Relaxed structures: MgSc6Ir5

Films of MgSc6Ir5 with (001) faces were cut to different thicknesses. Each has the bulk's composition, and bare surfaces. Indices refer to the conventional cell of the ordered crystal (Immm). On the cubic axes of the simpler crystal in which Mg and Ir aren't told apart, (001) is of the type {110}. The in-plane lattice was held at the bulk's, and all atoms relaxed.

MgSc6Ir5 (Immm), relaxed in PBEsol:
{"group": "Immm", "cell": {"a": 4.575, "b": 6.385, "c": 13.767}, "sites": [["Ir", "2c", 0, 0, 0.5], ["Ir", "4i", 0, 0, 0.1628], ["Ir", "4j", 0, 0.5, 0.1668], ["Mg", "2b", 0, 0.5, 0.5], ["Sc", "4g", 0, 0.2607, 0], ["Sc", "8l", 0, 0.2448, 0.3289]]}

The (001) surface of MgSc6Ir5 (Immm), 6.9 Å film, relaxed in r2SCAN:
12
Lattice="4.6042 0.0006 0 -0.0008 6.4389 0 0 0 17.7035" pbc="T T F"
Sc 0 1.539 6.409
Sc -0.001 4.9 6.409
Ir 2.302 0 6.669
Ir 2.302 3.22 6.79
Ir 0 0 8.852
Sc 2.302 1.514 8.852
Mg 0 3.219 8.852
Sc 2.301 4.926 8.852
Ir 2.302 3.22 10.914
Ir 2.302 0 11.034
Sc 0 1.539 11.294
Sc -0.001 4.9 11.294

The (001) surface of MgSc6Ir5 (Immm), 6.9 Å film, relaxed in PBEsol:
12
Lattice="4.5747 0.0006 0 -0.0008 6.3853 0 0 0 17.7035" pbc="T T F"
Sc 0 1.528 6.423
Sc -0.001 4.857 6.423
Ir 2.287 0 6.687
Ir 2.287 3.193 6.798
Ir 0 0 8.852
Sc 2.287 1.504 8.852
Mg 0 3.193 8.852
Sc 2.287 4.882 8.852
Ir 2.287 3.193 10.906
Ir 2.287 0 11.017
Sc 0 1.528 11.28
Sc -0.001 4.857 11.28

The (001) surface of MgSc6Ir5 (Immm), 13.7 Å film, relaxed in r2SCAN:
24
Lattice="4.6042 0.0006 0 -0.0008 6.4389 0 0 0 24.5761" pbc="T T F"
Sc 0 1.501 6.333
Sc -0.001 4.938 6.333
Ir 2.302 0 6.674
Ir 2.302 3.22 6.797
Mg 0 3.219 8.697
Ir 0 0 8.806
Sc 2.302 1.521 8.835
Sc 2.301 4.919 8.835
Ir 2.302 3.22 11.11
Ir 2.302 0 11.174
Sc 0 1.583 11.175
Sc -0.001 4.856 11.175
Sc 2.302 1.637 13.401
Ir 0 3.219 13.402
Sc 2.301 4.802 13.401
Ir 0 0 13.466
Sc 0 1.699 15.741
Sc -0.001 4.74 15.741
Ir 2.302 3.22 15.77
Mg 2.302 0 15.879
Ir 0 0 17.779
Ir 0 3.219 17.902
Sc 2.302 1.719 18.243
Sc 2.301 4.721 18.243

The (001) surface of MgSc6Ir5 (Immm), 13.7 Å film, relaxed in PBEsol:
24
Lattice="4.5747 0.0006 0 -0.0008 6.3853 0 0 0 24.5761" pbc="T T F"
Sc 0 1.496 6.372
Sc -0.001 4.889 6.372
Ir 2.287 0 6.717
Ir 2.287 3.193 6.829
Mg 0 3.193 8.723
Ir 0 0 8.828
Sc 2.287 1.511 8.862
Sc 2.287 4.874 8.862
Ir 2.287 3.193 11.127
Ir 2.287 0 11.182
Sc 0 1.57 11.181
Sc -0.001 4.815 11.181
Ir 0 0 13.449
Sc 2.287 1.623 13.396
Ir 0 3.193 13.394
Sc 2.287 4.763 13.396
Sc 0 1.682 15.714
Ir 2.287 3.193 15.748
Sc -0.001 4.704 15.714
Mg 2.287 0 15.854
Ir 0 0 17.747
Ir 0 3.193 17.859
Sc 2.287 1.697 18.204
Sc 2.287 4.689 18.204

The (001) surface of MgSc6Ir5 (Immm), 20.6 Å film, relaxed in r2SCAN:
36
Lattice="4.6042 0.0006 0 -0.0008 6.4389 0 0 0 31.4487" pbc="T T F"
Sc 0 1.499 6.302
Sc -0.001 4.94 6.302
Ir 2.302 0 6.639
Ir 2.302 3.22 6.759
Mg 0 3.219 8.668
Ir 0 0 8.768
Sc 2.302 1.52 8.798
Sc 2.301 4.919 8.798
Ir 2.302 0 11.135
Sc 0 1.584 11.145
Ir 2.302 3.22 11.073
Sc -0.001 4.855 11.145
Sc 2.302 1.645 13.35
Ir 0 3.219 13.404
Sc 2.301 4.794 13.35
Ir 0 0 13.469
Mg 2.302 0 15.724
Sc 0 1.681 15.724
Ir 2.302 3.22 15.724
Sc -0.001 4.758 15.724
Ir 0 0 17.979
Ir 0 3.219 18.045
Sc 2.302 1.645 18.098
Sc 2.301 4.794 18.098
Ir 2.302 0 20.313
Sc 0 1.584 20.304
Sc -0.001 4.855 20.304
Ir 2.302 3.22 20.376
Ir 0 0 22.68
Sc 2.302 1.52 22.651
Sc 2.301 4.919 22.651
Mg 0 3.219 22.781
Ir 2.302 3.22 24.69
Ir 2.302 0 24.809
Sc 0 1.499 25.147
Sc -0.001 4.94 25.147

The (001) surface of MgSc6Ir5 (Immm), 20.6 Å film, relaxed in PBEsol:
36
Lattice="4.5747 0.0006 0 -0.0008 6.3853 0 0 0 31.4487" pbc="T T F"
Sc 0 1.494 6.368
Sc -0.001 4.892 6.368
Ir 2.287 0 6.708
Ir 2.287 3.193 6.818
Mg 0 3.193 8.718
Ir 0 0 8.817
Sc 2.287 1.511 8.85
Sc 2.287 4.875 8.85
Ir 2.287 3.193 11.113
Ir 2.287 0 11.169
Sc 0 1.571 11.174
Sc -0.001 4.814 11.174
Sc 2.287 1.63 13.369
Ir 0 3.193 13.421
Sc 2.287 4.755 13.369
Ir 0 0 13.479
Mg 2.287 0 15.724
Sc 0 1.665 15.724
Ir 2.287 3.193 15.724
Sc -0.001 4.72 15.724
Ir 0 0 17.97
Ir 0 3.193 18.028
Sc 2.287 1.63 18.08
Sc 2.287 4.755 18.08
Ir 2.287 0 20.28
Sc 0 1.571 20.274
Ir 2.287 3.193 20.335
Sc -0.001 4.814 20.274
Ir 0 0 22.632
Sc 2.287 1.511 22.598
Sc 2.287 4.875 22.598
Mg 0 3.193 22.731
Ir 2.287 3.193 24.631
Ir 2.287 0 24.74
Sc 0 1.494 25.081
Sc -0.001 4.892 25.081
